Relaxed structures from a DFT study of Mg on B's site in BN (P63/mmc)

They can include metastable forms and reference structures, such as a clean host or a free molecule. Learned potentials proposed many of the starting structures, and made any amorphous part.

A periodic cell (B47MgN48, net moment 1 μB), relaxed in DD-RSH-CAM:
96
Lattice="3.7508 -6.4965 6.5286 -7.5016 0 6.5286 -5.001 -8.662 0" pbc="T T T"
N -2.51 -1.454 1.543
N 0.013 -1.468 1.539
B -1.243 -0.783 1.51
B -3.693 -9.413 1.59
N -6.415 -8.027 1.627
B -2.488 -7.259 1.64
B -1.269 -5.07 1.62
B -3.776 -5.029 1.63
N -3.747 -3.578 1.558
N -1.254 -3.621 1.589
B -2.502 -2.894 1.565
B 0 -2.907 1.571
N -3.64 -8.043 1.736
N -2.512 -5.786 1.656
N -5.033 -5.63 1.72
Mg -5.001 -7.216 2.76
B -3.748 -12.271 4.897
N -2.5 -11.55 4.896
N -5.001 -11.548 4.904
B -7.509 -10.108 4.917
B -4.999 -10.111 4.94
B -2.493 -10.112 4.919
N -8.753 -9.383 4.899
N -6.252 -9.383 4.944
N -1.249 -9.385 4.9
B -8.762 -7.942 4.92
B -1.242 -7.945 4.912
N -7.502 -7.218 4.947
N -5.001 -7.218 4.899
N 0.001 -7.219 4.888
B -7.508 -5.77 4.946
B -2.495 -5.772 4.941
B 0.002 -5.775 4.891
N -1.25 -5.052 4.908
N 1.25 -5.052 4.888
B -6.254 -3.601 4.918
B -3.752 -3.602 4.922
B -1.25 -3.609 4.904
N -5.002 -2.886 4.905
N -2.501 -2.886 4.906
B -5.005 -1.442 4.896
N -3.749 -9.386 4.957
B -6.275 -7.952 4.989
B -3.724 -7.955 4.981
N -2.497 -7.218 4.958
B -5.001 -5.745 4.986
N -6.252 -5.05 4.961
N -3.75 -5.05 4.963
B -3.809 -13.671 8.047
N -6.254 -12.264 8.125
N -3.763 -12.242 8.072
B -7.499 -11.55 8.129
B -5.008 -11.531 8.103
B -2.493 -11.483 8.114
N -9.963 -10.155 8.07
N -7.487 -10.113 8.121
N -5.003 -10.09 8.117
N -2.521 -10.044 8.068
B -8.734 -9.396 8.099
B -6.248 -9.379 8.127
B -3.76 -9.351 8.1
B -1.251 -9.362 8.087
N -8.717 -7.955 8.097
N -6.242 -7.937 8.124
N -3.758 -7.915 8.121
N -1.254 -7.919 8.104
B -7.493 -7.224 8.124
B -5.004 -7.206 8.142
B -2.504 -7.205 8.126
B -0.007 -7.212 8.086
N -7.506 -5.781 8.143
N -5.006 -5.769 8.142
N -2.506 -5.768 8.142
N -0.029 -5.764 8.088
B -6.262 -5.057 8.142
B -3.753 -5.056 8.146
B -1.269 -5.039 8.124
N -6.249 -3.622 8.123
N -3.741 -3.624 8.131
B -4.987 -2.913 8.105
B -7.506 -14.436 11.423
N -8.753 -13.716 11.405
N -6.252 -13.716 11.426
B -8.75 -12.275 11.424
B -6.254 -12.273 11.429
N -7.501 -11.551 11.416
N -5 -11.55 11.434
B -7.499 -10.109 11.417
B -5.001 -10.105 11.419
N -6.25 -9.385 11.405
N -3.751 -9.383 11.417
B -6.249 -7.942 11.406
B -3.751 -7.938 11.411
N -5.001 -7.218 11.405
N -2.501 -7.218 11.41
B -4.999 -5.773 11.408

A periodic cell (B47MgN48, charge -1), relaxed in DD-RSH-CAM:
96
Lattice="3.7508 -6.4965 6.5286 -7.5016 0 6.5286 -5.001 -8.662 0" pbc="T T T"
Mg -4.896 -7.276 0.615
B -3.768 -5.006 1.617
N 0.002 -1.448 1.647
B -1.299 -0.73 1.613
B -3.7 -9.403 1.717
B -2.458 -7.252 1.719
N -2.495 -5.775 1.65
B -1.259 -5.055 1.668
N -1.251 -3.609 1.695
B -0.003 -2.878 1.667
N -3.602 -8.026 1.763
N -3.748 -3.572 1.774
B -2.509 -2.882 1.762
N -2.531 -1.464 1.773
N -2.503 -11.547 4.844
N 1.246 -5.051 4.848
B -3.756 -12.268 4.86
N -5.002 -11.549 4.877
B -7.498 -10.106 4.89
B -5.002 -10.103 4.877
B -2.505 -10.1 4.868
N -8.752 -9.384 4.892
N -6.251 -9.382 4.888
N -3.752 -9.383 4.881
N -1.252 -9.383 4.883
B -8.745 -7.942 4.87
B -6.249 -7.938 4.872
B -3.755 -7.938 4.864
B -1.255 -7.938 4.889
N -7.502 -7.218 4.877
N -5.002 -7.217 4.891
N -2.501 -7.218 4.896
N -0.001 -7.218 4.888
B -7.5 -5.775 4.872
B -5.002 -5.777 4.878
B -2.503 -5.776 4.89
B -0.006 -5.775 4.877
N -6.252 -5.053 4.886
N -3.751 -5.053 4.899
N -1.252 -5.052 4.893
B -6.251 -3.612 4.884
B -3.751 -3.612 4.895
B -1.252 -3.609 4.889
N -5.002 -2.887 4.899
N -2.501 -2.888 4.904
B -4.996 -1.447 4.885
N -2.671 -14.535 7.896
N -1.251 -12.075 7.907
B -3.788 -13.745 8.073
N -3.759 -12.267 8.072
B -4.99 -11.555 8.142
B -2.493 -11.501 8.076
N -6.254 -12.273 8.172
B -7.492 -11.556 8.173
N -9.961 -10.155 8.221
N -7.485 -10.116 8.177
N -5.002 -10.104 8.172
N -2.526 -10.058 8.233
B -8.73 -9.396 8.208
B -6.241 -9.389 8.173
B -3.761 -9.365 8.205
N -8.689 -7.952 8.222
N -6.231 -7.943 8.177
N -3.761 -7.925 8.205
B -7.473 -7.221 8.191
B -4.999 -7.211 8.181
B -2.512 -7.212 8.219
N -7.496 -5.776 8.188
N -5.008 -5.771 8.181
N -2.52 -5.773 8.21
N -0.054 -5.777 8.234
B -3.758 -5.058 8.179
B -1.271 -5.054 8.206
B -6.258 -5.049 8.182
N -6.248 -3.614 8.186
N -3.739 -3.625 8.178
B -4.985 -2.911 8.19
B -1.26 -9.368 8.262
N -1.272 -7.928 8.258
B -0.019 -7.219 8.262
B -7.482 -14.448 11.354
N -6.251 -13.715 11.38
B -6.248 -12.267 11.383
B -8.754 -12.247 11.387
N -7.501 -11.547 11.372
N -5.002 -11.549 11.397
B -7.504 -10.1 11.4
B -5.002 -10.106 11.405
N -6.252 -9.384 11.405
N -3.751 -9.384 11.408
B -6.257 -7.942 11.405
B -3.753 -7.946 11.393
N -5.002 -7.22 11.379
N -2.501 -7.219 11.388
B -5.024 -5.785 11.392
N -8.749 -13.717 11.47

A periodic cell (B47MgN48, charge -2, net moment 1 μB), relaxed in DD-RSH-CAM:
96
Lattice="3.7508 -6.4965 6.5286 -7.5016 0 6.5286 -5.001 -8.662 0" pbc="T T T"
N -2.495 -5.795 1.426
N 0.02 -1.439 1.431
B -1.254 -5.065 1.53
B -3.767 -5.018 1.532
N -3.741 -3.576 1.487
N -1.242 -3.614 1.542
B -2.502 -2.887 1.491
B 0.008 -2.878 1.533
N -2.525 -1.47 1.497
B -1.289 -0.726 1.539
N -6.365 -8.031 1.754
N -4.979 -5.631 1.753
Mg -4.686 -7.401 2.371
B -3.735 -7.952 4.583
N -5.022 -7.206 4.765
N -2.485 -7.208 4.846
B -5.011 -5.768 4.845
N -5.007 -11.551 4.926
B -7.511 -10.097 4.913
B -4.998 -10.105 4.897
B -2.511 -10.112 4.9
N -6.257 -9.38 4.889
N -3.755 -9.403 4.859
N -1.254 -9.383 4.877
B -6.267 -7.932 4.856
B -1.251 -7.933 4.879
N -7.511 -7.21 4.908
N 0.004 -7.214 4.91
B -7.51 -5.769 4.89
B -2.495 -5.78 4.877
B 0.005 -5.77 4.923
N -3.752 -5.052 4.866
N -6.259 -5.046 4.891
N -1.249 -5.047 4.905
B -6.257 -3.605 4.887
B -3.756 -3.609 4.877
B -1.254 -3.606 4.91
N -5.004 -2.888 4.888
N -2.506 -2.883 4.899
B -3.752 -12.272 4.954
N -2.505 -11.554 4.955
N -8.759 -9.379 4.972
B -8.77 -7.925 4.991
N 1.249 -5.05 4.956
B -5.02 -1.437 4.984
N -9.992 -7.203 5.118
N -6.255 -0.739 5.114
N -11.063 -8.05 7.272
B -9.94 -7.254 7.748
B -11.19 -9.419 7.755
N -9.968 -10.137 8.046
N -8.708 -7.955 8.042
N -2.514 -10.071 8.125
B -8.726 -9.399 8.081
B -1.254 -9.373 8.085
N -1.264 -7.933 8.113
B -7.481 -7.224 8.136
B -0.012 -7.221 8.095
N -7.494 -5.78 8.123
N -0.038 -5.781 8.143
N -6.244 -3.613 8.127
B -4.986 -2.902 8.146
B -3.759 -13.75 8.227
N -6.248 -12.276 8.208
N -3.745 -12.275 8.246
B -7.489 -11.559 8.204
B -4.981 -11.562 8.215
B -2.474 -11.525 8.218
N -7.484 -10.117 8.183
N -4.996 -10.108 8.195
B -6.236 -9.391 8.192
B -3.751 -9.371 8.158
N -6.238 -7.945 8.19
N -3.757 -7.929 8.174
B -4.997 -7.215 8.189
B -2.507 -7.214 8.155
N -5.004 -5.774 8.191
N -2.514 -5.775 8.176
B -6.251 -5.053 8.156
B -3.752 -5.058 8.202
B -1.263 -5.059 8.181
N -3.741 -3.619 8.204
N -5.006 -11.543 11.423
B -7.509 -10.11 11.45
B -5.005 -10.103 11.417
N -6.255 -9.381 11.426
N -3.755 -9.383 11.42
B -6.256 -12.279 11.529
N -7.508 -11.548 11.521
B -6.245 -7.933 11.463
B -3.742 -7.933 11.528
N -5 -7.214 11.526
B -8.759 -12.29 11.592
B -4.988 -5.761 11.595
N -8.766 -13.708 11.724
B -7.496 -14.44 12.122

A periodic cell (B47MgN48, charge -3), relaxed in DD-RSH-CAM:
96
Lattice="3.7508 -6.4965 6.5286 -7.5016 0 6.5286 -5.001 -8.662 0" pbc="T T T"
N -2.495 -5.793 1.435
N 0.014 -1.439 1.442
B -1.259 -5.066 1.539
B -3.766 -5.023 1.53
N -3.741 -3.578 1.505
B -2.503 -2.887 1.511
B 0.009 -2.871 1.544
N -2.525 -1.47 1.515
B -1.287 -0.724 1.537
N -1.243 -3.612 1.554
N -6.358 -8.023 1.706
N -4.981 -5.642 1.71
Mg -4.665 -7.413 2.345
B -3.725 -7.96 4.37
N -5.022 -7.206 4.784
N -2.482 -7.209 4.835
N -5.008 -11.551 4.949
B -7.509 -10.092 4.912
B -4.986 -10.098 4.903
B -2.523 -10.108 4.901
N -6.258 -9.38 4.887
N -3.753 -9.404 4.85
N -1.255 -9.382 4.874
B -6.253 -7.924 4.872
B -1.261 -7.926 4.883
N -7.51 -7.208 4.917
N 0.005 -7.211 4.93
B -7.511 -5.768 4.9
B -5.011 -5.784 4.864
B -2.497 -5.794 4.883
B 0.003 -5.768 4.939
N -3.753 -5.051 4.865
N -6.261 -5.046 4.908
N -1.25 -5.047 4.928
B -6.259 -3.608 4.895
B -3.757 -3.613 4.88
B -1.252 -3.607 4.928
N -5.006 -2.889 4.89
N -2.506 -2.883 4.908
B -3.754 -12.271 4.968
N -2.507 -11.555 4.966
N -8.762 -9.377 4.963
B -8.769 -7.92 4.978
N 1.249 -5.05 4.966
B -5.023 -1.437 4.971
N -9.994 -7.204 5.079
N -6.257 -0.738 5.078
N -11.056 -8.054 7.202
B -11.193 -9.38 7.828
B -9.971 -7.27 7.807
N -9.966 -10.13 8.067
N -2.513 -10.076 8.129
B -8.724 -9.399 8.097
B -1.254 -9.375 8.095
N -8.712 -7.958 8.061
N -1.263 -7.934 8.123
B -7.488 -7.23 8.141
B -0.011 -7.221 8.106
N -7.496 -5.783 8.13
N -0.035 -5.78 8.145
N -6.242 -3.612 8.133
B -3.752 -13.75 8.206
N -6.246 -12.279 8.206
N -3.748 -12.274 8.227
B -7.488 -11.562 8.204
B -4.981 -11.561 8.208
B -2.47 -11.533 8.196
N -7.479 -10.121 8.186
N -4.992 -10.107 8.195
B -6.235 -9.392 8.193
B -3.747 -9.371 8.156
N -6.236 -7.946 8.192
N -3.757 -7.93 8.182
B -4.997 -7.214 8.183
B -2.507 -7.216 8.157
N -5.006 -5.771 8.192
N -2.514 -5.776 8.179
B -6.256 -5.051 8.16
B -3.752 -5.057 8.203
B -1.262 -5.063 8.183
N -3.742 -3.618 8.204
B -4.987 -2.891 8.151
N -5.009 -11.541 11.422
B -7.516 -10.107 11.449
B -5.007 -10.102 11.422
N -6.256 -9.38 11.433
N -3.757 -9.382 11.421
B -6.258 -12.283 11.514
N -7.509 -11.548 11.515
B -6.248 -7.931 11.472
B -3.74 -7.931 11.516
N -5.002 -7.214 11.525
B -8.762 -12.291 11.591
B -4.985 -5.758 11.594
N -8.763 -13.708 11.707
B -7.485 -14.445 12.13

A periodic cell (B47MgN48, charge -1), relaxed in HSE06:
96
Lattice="3.7508 -6.4965 6.5286 -7.5016 0 6.5286 -5.001 -8.662 0" pbc="T T T"
N -3.747 -3.581 1.549
N -2.526 -1.467 1.519
B -1.285 -0.723 1.486
N -1.252 -3.612 1.602
B -2.507 -2.888 1.556
B -0.004 -2.877 1.602
N 0.005 -1.444 1.598
B -3.694 -9.405 1.679
B -1.268 -5.06 1.654
B -2.467 -7.257 1.762
N -2.503 -5.779 1.753
B -3.774 -5.016 1.76
N -3.576 -8.058 1.971
N -5.019 -5.576 1.986
Mg -5.148 -7.314 2.67
B -3.747 -12.273 4.906
N -5 -11.548 4.91
N -2.498 -11.55 4.909
B -7.507 -10.108 4.911
B -4.997 -10.111 4.941
B -2.494 -10.11 4.932
N -8.751 -9.383 4.9
N -6.251 -9.384 4.947
N -1.248 -9.383 4.905
B -8.759 -7.941 4.925
B -1.244 -7.941 4.918
N -5.003 -7.22 4.895
N 0.003 -7.217 4.888
B -2.496 -5.773 4.944
B 0.004 -5.773 4.895
N -1.248 -5.051 4.911
N 1.251 -5.051 4.886
B -6.252 -3.603 4.927
B -3.751 -3.605 4.924
B -1.248 -3.609 4.905
N -5 -2.887 4.906
N -2.5 -2.886 4.903
B -5.004 -1.442 4.898
N -3.748 -9.386 4.967
B -3.729 -7.951 4.954
B -6.27 -7.95 4.99
N -7.502 -7.217 4.958
N -2.496 -7.217 4.967
B -7.505 -5.769 4.955
B -5 -5.751 4.957
N -6.253 -5.05 4.976
N -3.748 -5.05 4.97
N -2.62 -14.499 7.927
B -3.777 -13.74 8.028
N -6.25 -12.274 8.136
N -3.751 -12.268 8.142
B -7.492 -11.558 8.13
B -4.987 -11.557 8.135
N -9.959 -10.152 8.052
N -7.483 -10.118 8.114
N -4.999 -10.105 8.128
N -2.523 -10.057 8.051
B -8.73 -9.396 8.089
B -6.24 -9.389 8.126
B -3.758 -9.363 8.09
B -1.255 -9.371 8.075
N -8.701 -7.952 8.094
N -6.237 -7.942 8.118
N -3.76 -7.922 8.119
N -1.264 -7.93 8.094
B -7.484 -7.221 8.121
B -5.002 -7.21 8.144
B -2.505 -7.214 8.126
B -0.011 -7.219 8.068
N -0.049 -5.777 8.073
B -1.27 -5.055 8.129
N -6.252 -3.614 8.144
N -3.74 -3.625 8.134
B -4.988 -2.91 8.104
B -2.49 -11.498 8.218
N -7.503 -5.777 8.158
N -5.01 -5.772 8.154
N -2.518 -5.776 8.156
B -3.757 -5.059 8.155
B -6.262 -5.05 8.156
B -7.505 -14.435 11.434
N -8.749 -13.714 11.417
N -6.251 -13.714 11.44
B -8.749 -12.274 11.438
B -6.252 -12.271 11.445
N -7.499 -11.549 11.43
B -7.499 -10.107 11.427
B -5 -10.104 11.43
N -6.249 -9.383 11.409
N -3.749 -9.383 11.428
B -6.247 -7.939 11.411
B -3.75 -7.937 11.421
N -4.999 -7.218 11.405
N -2.499 -7.217 11.421
B -4.997 -5.773 11.438
N -5 -11.548 11.45

A periodic cell (B47MgN48, charge -1), relaxed in DD-RSH-CAM:
96
Lattice="3.7508 -6.4965 6.5286 -7.5016 0 6.5286 -5.001 -8.662 0" pbc="T T T"
N -2.53 -1.469 1.532
B -1.292 -0.727 1.532
B -1.264 -5.058 1.64
N -3.746 -3.575 1.551
N -1.252 -3.611 1.601
B -2.508 -2.887 1.559
B -0.004 -2.877 1.607
N 0.004 -1.446 1.612
B -3.692 -9.408 1.66
B -2.46 -7.256 1.713
N -2.499 -5.778 1.71
B -3.771 -5.012 1.709
N -3.575 -8.051 1.874
N -5.014 -5.582 1.884
Mg -5.091 -7.281 2.641
B -3.747 -12.273 4.916
N -5.001 -11.549 4.916
N -2.498 -11.55 4.916
B -7.507 -10.107 4.916
B -4.998 -10.111 4.936
B -2.494 -10.111 4.929
N -8.752 -9.383 4.909
N -6.252 -9.384 4.943
N -1.248 -9.384 4.908
B -3.729 -7.952 4.938
B -8.76 -7.941 4.927
B -1.243 -7.943 4.916
N -7.503 -7.217 4.949
N -5.003 -7.22 4.86
N 0.002 -7.218 4.896
B -7.505 -5.77 4.944
B -5.001 -5.751 4.939
B -2.496 -5.772 4.933
B 0.004 -5.774 4.905
N -1.249 -5.051 4.912
N 1.251 -5.051 4.901
B -6.253 -3.603 4.924
B -3.751 -3.605 4.921
B -1.25 -3.609 4.91
N -5.001 -2.887 4.91
N -2.501 -2.886 4.909
B -5.005 -1.442 4.908
N -3.749 -9.386 4.953
B -6.272 -7.95 4.964
N -2.496 -7.217 4.95
N -6.252 -5.05 4.957
N -3.749 -5.05 4.952
N -2.638 -14.508 8.032
B -3.787 -13.742 8.073
N -6.252 -12.275 8.137
B -7.493 -11.56 8.134
B -4.99 -11.556 8.14
N -9.956 -10.157 8.074
N -7.482 -10.12 8.122
N -5 -10.104 8.131
N -2.526 -10.053 8.069
B -8.728 -9.398 8.102
B -6.24 -9.389 8.13
B -3.761 -9.361 8.101
B -1.257 -9.37 8.084
N -8.694 -7.954 8.099
N -6.234 -7.943 8.122
N -3.761 -7.921 8.12
N -1.267 -7.931 8.097
B -7.479 -7.222 8.123
B -5.002 -7.21 8.142
B -2.507 -7.214 8.123
B -0.015 -7.219 8.076
N -5.011 -5.772 8.146
N -2.521 -5.777 8.144
N -0.057 -5.778 8.081
B -3.758 -5.06 8.148
B -1.275 -5.056 8.125
B -6.262 -5.05 8.15
N -6.251 -3.615 8.142
N -3.74 -3.627 8.134
B -4.987 -2.912 8.113
N -3.756 -12.266 8.152
B -2.493 -11.496 8.195
N -7.5 -5.778 8.151
B -7.505 -14.435 11.447
N -8.751 -13.714 11.429
N -6.251 -13.715 11.445
B -8.75 -12.275 11.449
B -6.253 -12.272 11.449
N -7.5 -11.55 11.436
N -5 -11.549 11.449
B -7.499 -10.108 11.434
B -5.001 -10.104 11.436
N -6.249 -9.384 11.419
N -3.75 -9.383 11.434
B -6.248 -7.939 11.425
B -3.751 -7.937 11.434
N -5 -7.218 11.422
N -2.5 -7.217 11.432
B -4.998 -5.773 11.451

A periodic cell (B47MgN48, atomic moments summing to 0.8 μB), relaxed in r2SCAN+rVV10:
96
Lattice="3.7508 -6.4965 6.5286 -7.5016 0 6.5286 -5.001 -8.662 0" pbc="T T T"
N -4.962 -5.643 1.505
B -1.296 -0.725 1.639
B -3.737 -5.015 1.716
B -1.236 -5.038 1.712
N -1.245 -3.6 1.71
B 0.001 -2.876 1.692
N -0.008 -1.44 1.704
B -3.751 -9.396 1.764
N -3.63 -7.984 1.772
B -2.461 -7.199 1.785
N -2.478 -5.756 1.758
N -3.743 -3.579 1.783
B -2.5 -2.882 1.766
N -2.528 -1.462 1.775
B -3.758 -12.268 4.828
N -2.503 -11.546 4.805
N 1.246 -5.052 4.795
N -5.001 -11.549 4.892
B -7.499 -10.107 4.92
B -5.003 -10.104 4.909
B -2.504 -10.097 4.874
N -8.752 -9.384 4.901
N -6.251 -9.384 4.925
N -3.752 -9.383 4.912
N -1.251 -9.383 4.898
B -8.743 -7.944 4.867
B -6.249 -7.94 4.913
B -3.755 -7.937 4.926
B -1.254 -7.937 4.921
N -7.502 -7.218 4.897
N -5.002 -7.217 4.939
N -2.501 -7.217 4.939
N -0.001 -7.217 4.895
B -7.5 -5.776 4.892
B -5.002 -5.777 4.926
B -2.503 -5.774 4.935
B -0.008 -5.776 4.874
N -6.253 -5.052 4.913
N -3.752 -5.053 4.94
N -1.251 -5.053 4.92
B -6.252 -3.611 4.904
B -3.75 -3.611 4.932
B -1.251 -3.609 4.919
N -5.002 -2.887 4.918
N -2.5 -2.888 4.938
B -4.994 -1.449 4.88
Mg -1.151 -13.753 6.975
N -2.618 -14.524 7.912
B -3.767 -13.751 8.102
N -3.744 -12.283 8.122
N -6.25 -12.273 8.166
B -7.494 -11.55 8.168
B -4.988 -11.559 8.158
B -2.488 -11.544 8.159
N -9.987 -10.115 8.248
N -7.494 -10.107 8.181
N -4.998 -10.11 8.168
N -2.509 -10.09 8.239
B -8.74 -9.382 8.228
B -6.243 -9.386 8.168
B -3.752 -9.38 8.192
N -6.242 -7.941 8.166
N -3.758 -7.936 8.177
N -1.267 -7.936 8.243
B -7.481 -7.21 8.197
B -4.999 -7.214 8.157
B -2.509 -7.218 8.195
N -7.491 -5.768 8.195
N -5.003 -5.768 8.156
N -2.516 -5.774 8.187
N -0.038 -5.781 8.235
B -3.754 -5.05 8.156
B -1.263 -5.055 8.196
B -6.25 -5.043 8.171
N -6.249 -3.603 8.189
N -3.748 -3.609 8.174
B -4.997 -2.889 8.195
B -1.256 -9.375 8.264
N -8.717 -7.938 8.252
B -0.016 -7.221 8.258
B -7.479 -14.45 11.274
N -6.25 -13.714 11.339
B -6.247 -12.266 11.349
B -8.755 -12.241 11.29
N -7.502 -11.546 11.329
N -5.003 -7.22 11.321
N -2.5 -7.219 11.343
B -5.028 -5.787 11.294
N -8.751 -13.714 11.355
N -5.003 -11.548 11.403
B -7.504 -10.097 11.394
B -5.003 -10.105 11.408
N -6.253 -9.382 11.412
N -3.753 -9.383 11.41
B -6.259 -7.942 11.389
B -3.754 -7.947 11.352
